Relaxed structures: Ga3Al5P7As

Biaxial strain was applied to Ga3Al5P7As in the (0001) plane. Positive strain is tensile. Indices refer to the conventional cell of the ordered crystal (R3m). The atoms and the rest of the lattice relaxed, so that the only stress is the imposed one.

Ga3Al5P7As (R3m), relaxed in PBEsol (VASP):
{"group": "R3m", "cell": {"a": 3.878, "c": 76.009}, "sites": [["Al", "3a", 0, 0, 0.1238], ["Al", "3a", 0, 0, 0.3745], ["Al", "3a", 0, 0, 0.5011], ["Al", "3a", 0, 0, 0.6252], ["Al", "3a", 0, 0, 0.8759], ["As", "3a", 0, 0, 0.156], ["Ga", "3a", 0, 0, 0.2506], ["Ga", "3a", 0, 0, 0.7492], ["Ga", "3a", 0, 0, 0.9999], ["P", "3a", 0, 0, 0.0309], ["P", "3a", 0, 0, 0.2816], ["P", "3a", 0, 0, 0.4056], ["P", "3a", 0, 0, 0.5323], ["P", "3a", 0, 0, 0.6563], ["P", "3a", 0, 0, 0.7802], ["P", "3a", 0, 0, 0.907]]}

Ga3Al5P7As (R3m), -1.5% biaxial strain in the (0001) plane, relaxed in HSE06 (VASP):
{"group": "R3m", "cell": {"a": 3.823, "c": 76.631}, "sites": [["Al", "3a", 0, 0, 0.124], ["Al", "3a", 0, 0, 0.3746], ["Al", "3a", 0, 0, 0.5012], ["Al", "3a", 0, 0, 0.6253], ["Al", "3a", 0, 0, 0.8759], ["As", "3a", 0, 0, 0.1559], ["Ga", "3a", 0, 0, 0.2506], ["Ga", "3a", 0, 0, 0.7494], ["Ga", "3a", 0, 0, 0], ["P", "3a", 0, 0, 0.0309], ["P", "3a", 0, 0, 0.2815], ["P", "3a", 0, 0, 0.4055], ["P", "3a", 0, 0, 0.5321], ["P", "3a", 0, 0, 0.6561], ["P", "3a", 0, 0, 0.7802], ["P", "3a", 0, 0, 0.9068]]}

Ga3Al5P7As (R3m), -1.5% biaxial strain in the (0001) plane, relaxed in PBEsol (VASP):
{"group": "R3m", "cell": {"a": 3.82, "c": 76.619}, "sites": [["Al", "3a", 0, 0, 0.1239], ["Al", "3a", 0, 0, 0.3747], ["Al", "3a", 0, 0, 0.4987], ["Al", "3a", 0, 0, 0.6254], ["Al", "3a", 0, 0, 0.8761], ["As", "3a", 0, 0, 0.8442], ["Ga", "3a", 0, 0, 0], ["Ga", "3a", 0, 0, 0.2507], ["Ga", "3a", 0, 0, 0.7493], ["P", "3a", 0, 0, 0.0931], ["P", "3a", 0, 0, 0.22], ["P", "3a", 0, 0, 0.3438], ["P", "3a", 0, 0, 0.4679], ["P", "3a", 0, 0, 0.5945], ["P", "3a", 0, 0, 0.7185], ["P", "3a", 0, 0, 0.9693]]}

Ga3Al5P7As (R3m), -1.5% biaxial strain in the (0001) plane, relaxed in r2SCAN (VASP):
{"group": "R3m", "cell": {"a": 3.824, "c": 76.623}, "sites": [["Al", "3a", 0, 0, 0.1241], ["Al", "3a", 0, 0, 0.3747], ["Al", "3a", 0, 0, 0.4988], ["Al", "3a", 0, 0, 0.6254], ["Al", "3a", 0, 0, 0.876], ["As", "3a", 0, 0, 0.8441], ["Ga", "3a", 0, 0, 0.2506], ["Ga", "3a", 0, 0, 0.7494], ["Ga", "3a", 0, 0, 0], ["P", "3a", 0, 0, 0.0932], ["P", "3a", 0, 0, 0.2198], ["P", "3a", 0, 0, 0.3439], ["P", "3a", 0, 0, 0.4679], ["P", "3a", 0, 0, 0.5945], ["P", "3a", 0, 0, 0.7185], ["P", "3a", 0, 0, 0.9691]]}

Ga3Al5P7As (R3m), -0.75% biaxial strain in the (0001) plane, relaxed in HSE06 (VASP):
{"group": "R3m", "cell": {"a": 3.852, "c": 76.342}, "sites": [["Al", "3a", 0, 0, 0.1242], ["Al", "3a", 0, 0, 0.3748], ["Al", "3a", 0, 0, 0.4989], ["Al", "3a", 0, 0, 0.6254], ["Al", "3a", 0, 0, 0.876], ["As", "3a", 0, 0, 0.844], ["Ga", "3a", 0, 0, 0.0001], ["Ga", "3a", 0, 0, 0.2507], ["Ga", "3a", 0, 0, 0.7495], ["P", "3a", 0, 0, 0.0932], ["P", "3a", 0, 0, 0.2197], ["P", "3a", 0, 0, 0.3438], ["P", "3a", 0, 0, 0.4679], ["P", "3a", 0, 0, 0.5944], ["P", "3a", 0, 0, 0.7185], ["P", "3a", 0, 0, 0.9691]]}

Ga3Al5P7As (R3m), -0.75% biaxial strain in the (0001) plane, relaxed in PBEsol (VASP):
{"group": "R3m", "cell": {"a": 3.849, "c": 76.311}, "sites": [["Al", "3a", 0, 0, 0.124], ["Al", "3a", 0, 0, 0.3748], ["Al", "3a", 0, 0, 0.4988], ["Al", "3a", 0, 0, 0.6255], ["Al", "3a", 0, 0, 0.8762], ["As", "3a", 0, 0, 0.8441], ["Ga", "3a", 0, 0, 0.0001], ["Ga", "3a", 0, 0, 0.2508], ["Ga", "3a", 0, 0, 0.7494], ["P", "3a", 0, 0, 0.093], ["P", "3a", 0, 0, 0.2199], ["P", "3a", 0, 0, 0.3437], ["P", "3a", 0, 0, 0.4678], ["P", "3a", 0, 0, 0.5945], ["P", "3a", 0, 0, 0.7184], ["P", "3a", 0, 0, 0.9692]]}

Ga3Al5P7As (R3m), -0.75% biaxial strain in the (0001) plane, relaxed in r2SCAN (VASP):
{"group": "R3m", "cell": {"a": 3.853, "c": 76.341}, "sites": [["Al", "3a", 0, 0, 0.1241], ["Al", "3a", 0, 0, 0.3748], ["Al", "3a", 0, 0, 0.4989], ["Al", "3a", 0, 0, 0.6254], ["Al", "3a", 0, 0, 0.8761], ["As", "3a", 0, 0, 0.844], ["Ga", "3a", 0, 0, 0.0001], ["Ga", "3a", 0, 0, 0.2507], ["Ga", "3a", 0, 0, 0.7494], ["P", "3a", 0, 0, 0.0932], ["P", "3a", 0, 0, 0.2197], ["P", "3a", 0, 0, 0.3438], ["P", "3a", 0, 0, 0.4679], ["P", "3a", 0, 0, 0.5944], ["P", "3a", 0, 0, 0.7185], ["P", "3a", 0, 0, 0.9691]]}

Ga3Al5P7As (R3m), +0.75% biaxial strain in the (0001) plane, relaxed in HSE06 (VASP):
{"group": "R3m", "cell": {"a": 3.91, "c": 75.824}, "sites": [["Al", "3a", 0, 0, 0.1243], ["Al", "3a", 0, 0, 0.3749], ["Al", "3a", 0, 0, 0.499], ["Al", "3a", 0, 0, 0.6255], ["Al", "3a", 0, 0, 0.8761], ["As", "3a", 0, 0, 0.8438], ["Ga", "3a", 0, 0, 0.0002], ["Ga", "3a", 0, 0, 0.2508], ["Ga", "3a", 0, 0, 0.7496], ["P", "3a", 0, 0, 0.0931], ["P", "3a", 0, 0, 0.2195], ["P", "3a", 0, 0, 0.3437], ["P", "3a", 0, 0, 0.4678], ["P", "3a", 0, 0, 0.5943], ["P", "3a", 0, 0, 0.7183], ["P", "3a", 0, 0, 0.9689]]}

Ga3Al5P7As (R3m), +0.75% biaxial strain in the (0001) plane, relaxed in PBEsol (VASP):
{"group": "R3m", "cell": {"a": 3.907, "c": 75.716}, "sites": [["Al", "3a", 0, 0, 0.1237], ["Al", "3a", 0, 0, 0.3744], ["Al", "3a", 0, 0, 0.5011], ["Al", "3a", 0, 0, 0.6251], ["Al", "3a", 0, 0, 0.8758], ["As", "3a", 0, 0, 0.1561], ["Ga", "3a", 0, 0, 0.2505], ["Ga", "3a", 0, 0, 0.7491], ["Ga", "3a", 0, 0, 0.9998], ["P", "3a", 0, 0, 0.031], ["P", "3a", 0, 0, 0.2817], ["P", "3a", 0, 0, 0.4057], ["P", "3a", 0, 0, 0.5324], ["P", "3a", 0, 0, 0.6564], ["P", "3a", 0, 0, 0.7803], ["P", "3a", 0, 0, 0.9071]]}

Ga3Al5P7As (R3m), +0.75% biaxial strain in the (0001) plane, relaxed in r2SCAN (VASP):
{"group": "R3m", "cell": {"a": 3.911, "c": 75.803}, "sites": [["Al", "3a", 0, 0, 0.1243], ["Al", "3a", 0, 0, 0.375], ["Al", "3a", 0, 0, 0.499], ["Al", "3a", 0, 0, 0.6256], ["Al", "3a", 0, 0, 0.8762], ["As", "3a", 0, 0, 0.8438], ["Ga", "3a", 0, 0, 0.0002], ["Ga", "3a", 0, 0, 0.2508], ["Ga", "3a", 0, 0, 0.7496], ["P", "3a", 0, 0, 0.0931], ["P", "3a", 0, 0, 0.2195], ["P", "3a", 0, 0, 0.3437], ["P", "3a", 0, 0, 0.4677], ["P", "3a", 0, 0, 0.5943], ["P", "3a", 0, 0, 0.7183], ["P", "3a", 0, 0, 0.9689]]}

Ga3Al5P7As (R3m), +1.5% biaxial strain in the (0001) plane, relaxed in HSE06 (VASP):
{"group": "R3m", "cell": {"a": 3.939, "c": 75.585}, "sites": [["Al", "3a", 0, 0, 0.1244], ["Al", "3a", 0, 0, 0.375], ["Al", "3a", 0, 0, 0.4991], ["Al", "3a", 0, 0, 0.6256], ["Al", "3a", 0, 0, 0.8762], ["As", "3a", 0, 0, 0.8437], ["Ga", "3a", 0, 0, 0.0002], ["Ga", "3a", 0, 0, 0.2508], ["Ga", "3a", 0, 0, 0.7497], ["P", "3a", 0, 0, 0.0931], ["P", "3a", 0, 0, 0.2194], ["P", "3a", 0, 0, 0.3437], ["P", "3a", 0, 0, 0.4677], ["P", "3a", 0, 0, 0.5943], ["P", "3a", 0, 0, 0.7183], ["P", "3a", 0, 0, 0.9688]]}

Ga3Al5P7As (R3m), +1.5% biaxial strain in the (0001) plane, relaxed in PBEsol (VASP):
{"group": "R3m", "cell": {"a": 3.936, "c": 75.432}, "sites": [["Al", "3a", 0, 0, 0.1236], ["Al", "3a", 0, 0, 0.3743], ["Al", "3a", 0, 0, 0.501], ["Al", "3a", 0, 0, 0.625], ["Al", "3a", 0, 0, 0.8757], ["As", "3a", 0, 0, 0.1562], ["Ga", "3a", 0, 0, 0.2504], ["Ga", "3a", 0, 0, 0.7491], ["Ga", "3a", 0, 0, 0.9997], ["P", "3a", 0, 0, 0.0311], ["P", "3a", 0, 0, 0.2818], ["P", "3a", 0, 0, 0.4057], ["P", "3a", 0, 0, 0.5324], ["P", "3a", 0, 0, 0.6564], ["P", "3a", 0, 0, 0.7804], ["P", "3a", 0, 0, 0.9071]]}

Ga3Al5P7As (R3m), +1.5% biaxial strain in the (0001) plane, relaxed in r2SCAN (VASP):
{"group": "R3m", "cell": {"a": 3.94, "c": 75.547}, "sites": [["Al", "3a", 0, 0, 0.1238], ["Al", "3a", 0, 0, 0.3744], ["Al", "3a", 0, 0, 0.501], ["Al", "3a", 0, 0, 0.625], ["Al", "3a", 0, 0, 0.8756], ["As", "3a", 0, 0, 0.1563], ["Ga", "3a", 0, 0, 0.2504], ["Ga", "3a", 0, 0, 0.7492], ["Ga", "3a", 0, 0, 0.9997], ["P", "3a", 0, 0, 0.0311], ["P", "3a", 0, 0, 0.2818], ["P", "3a", 0, 0, 0.4057], ["P", "3a", 0, 0, 0.5323], ["P", "3a", 0, 0, 0.6563], ["P", "3a", 0, 0, 0.7806], ["P", "3a", 0, 0, 0.9069]]}

Ga3Al5P7As (R3m), +1.5% biaxial strain in the (0001) plane, other dimensions held, relaxed in HSE06 (VASP):
{"group": "R3m", "cell": {"a": 3.939, "c": 76.069}, "sites": [["Al", "3a", 0, 0, 0.1244], ["Al", "3a", 0, 0, 0.375], ["Al", "3a", 0, 0, 0.499], ["Al", "3a", 0, 0, 0.6256], ["Al", "3a", 0, 0, 0.8762], ["As", "3a", 0, 0, 0.8438], ["Ga", "3a", 0, 0, 0.0002], ["Ga", "3a", 0, 0, 0.2508], ["Ga", "3a", 0, 0, 0.7496], ["P", "3a", 0, 0, 0.0931], ["P", "3a", 0, 0, 0.2195], ["P", "3a", 0, 0, 0.3437], ["P", "3a", 0, 0, 0.4677], ["P", "3a", 0, 0, 0.5943], ["P", "3a", 0, 0, 0.7183], ["P", "3a", 0, 0, 0.9689]]}

Ga3Al5P7As (R3m), +1.5% biaxial strain in the (0001) plane, other dimensions held, relaxed in PBEsol (VASP):
{"group": "R3m", "cell": {"a": 3.936, "c": 76.009}, "sites": [["Al", "3a", 0, 0, 0.1237], ["Al", "3a", 0, 0, 0.3744], ["Al", "3a", 0, 0, 0.501], ["Al", "3a", 0, 0, 0.6251], ["Al", "3a", 0, 0, 0.8758], ["As", "3a", 0, 0, 0.1562], ["Ga", "3a", 0, 0, 0.2505], ["Ga", "3a", 0, 0, 0.7491], ["Ga", "3a", 0, 0, 0.9998], ["P", "3a", 0, 0, 0.031], ["P", "3a", 0, 0, 0.2817], ["P", "3a", 0, 0, 0.4057], ["P", "3a", 0, 0, 0.5324], ["P", "3a", 0, 0, 0.6564], ["P", "3a", 0, 0, 0.7803], ["P", "3a", 0, 0, 0.907]]}

Ga3Al5P7As (R3m), +1.5% biaxial strain in the (0001) plane, other dimensions held, relaxed in r2SCAN (VASP):
{"group": "R3m", "cell": {"a": 3.94, "c": 76.066}, "sites": [["Al", "3a", 0, 0, 0.1238], ["Al", "3a", 0, 0, 0.3744], ["Al", "3a", 0, 0, 0.501], ["Al", "3a", 0, 0, 0.625], ["Al", "3a", 0, 0, 0.8757], ["As", "3a", 0, 0, 0.1562], ["Ga", "3a", 0, 0, 0.2504], ["Ga", "3a", 0, 0, 0.7492], ["Ga", "3a", 0, 0, 0.9998], ["P", "3a", 0, 0, 0.0311], ["P", "3a", 0, 0, 0.2817], ["P", "3a", 0, 0, 0.4057], ["P", "3a", 0, 0, 0.5323], ["P", "3a", 0, 0, 0.6563], ["P", "3a", 0, 0, 0.7805], ["P", "3a", 0, 0, 0.9069]]}
